Crystal record: ZrNi4Zn2Ge (P4/mmm)

This crystal was modelled from HfRu4Zn2Ge (P4/mmm) by replacing Ru by Ni, then replacing Hf by Zr.

Method
The geometry is from r2SCAN (our DFT code, 500 eV cutoff) under symmetry constraints. Values from the hybrid HSE06 (our DFT code), PBEsol (our DFT code) and AM05 (VASP) follow a separate relaxation.

Computing times, on virtual CPUs of a shared AMD EPYC server
Method | k-points | One run
r2SCAN (our DFT code) | 10×10×7 | 68 s on 1 CPU
PBEsol (our DFT code) | 10×10×7 | 43 s on 1 CPU
AM05 (VASP) | 10×10×7 | not given
r2SCAN (our DFT code, second run) | 10×10×7 | 46 s on 1 CPU
HSE06 (our DFT code) | 8×8×6 | 59 s on 6 CPUs
PBEsol+DMFT (w2dynamics) | 10×10×8 | not given
One run is the wall time to compute the 8-atom cell from scratch, at fixed geometry with those k-points, plus any analysis of its bands, orbitals and charges, which differs between methods. DMFT's k-points and times are for primitive cells, which can have fewer atoms, and one run covers its bands and all the iterations of its loop.

The properties listed below are for a state with no moment on Ni. HSE06 tends to make a metal's bands too wide and its moments too large, so a GGA is often nearer to measurement. The density of states is a broadened average over interpolated bands, and can be 20% or more from the value at the Fermi level itself.

Structure
{"space_group": "P4/mmm (No. 123)", "abc_angstrom": [4.161, 4.161, 5.971], "angles": [90, 90, 90], "sites": [["Zn", "1b", 0, 0, 0.5], ["Zn", "1c", 0.5, 0.5, 0], ["Ge", "1d", 0.5, 0.5, 0.5], ["Ni", "4i", 0, 0.5, 0.2756], ["Zr", "1a", 0, 0, 0]]}

Properties
Formation energy (eV/atom): r2SCAN gives −0.273, HSE06 gives −0.311, PBEsol gives −0.324, AM05 gives −0.337
Volume per atom (Å³): r2SCAN gives 12.92, HSE06 gives 12.99, PBEsol gives 12.76, AM05 gives 12.74
Bulk modulus (GPa): r2SCAN gives 163, HSE06 gives 157, PBEsol gives 167
Density of states at E_F (states/eV per atom): r2SCAN gives 0.54, HSE06 gives 0.26, PBEsol gives 0.59, AM05 gives 0.58
Shear modulus (GPa): r2SCAN gives 48, PBEsol gives 47
Debye temperature from elasticity (K): r2SCAN gives 341, PBEsol gives 336
Highest phonon at Γ (cm⁻¹): HSE06 gives 249, PBEsol gives 253

It has no band gap in r2SCAN. It has none in HSE06 either. The machine-learned potential MACE-MPA-0 has no result, as it relaxes the crystal to another structure. Dynamical mean-field theory (PBEsol+DMFT in w2dynamics; U = 8.5 eV and J = 0.93 eV on Ni d) describes the paramagnet at 600 K. Such results depend on U and J. The paramagnet is a Fermi liquid. It has a mass enhancement of 1.2 and no large unscreened d moment.

Stability
At 0 K, PBEsol finds no imaginary vibration at the zone centre.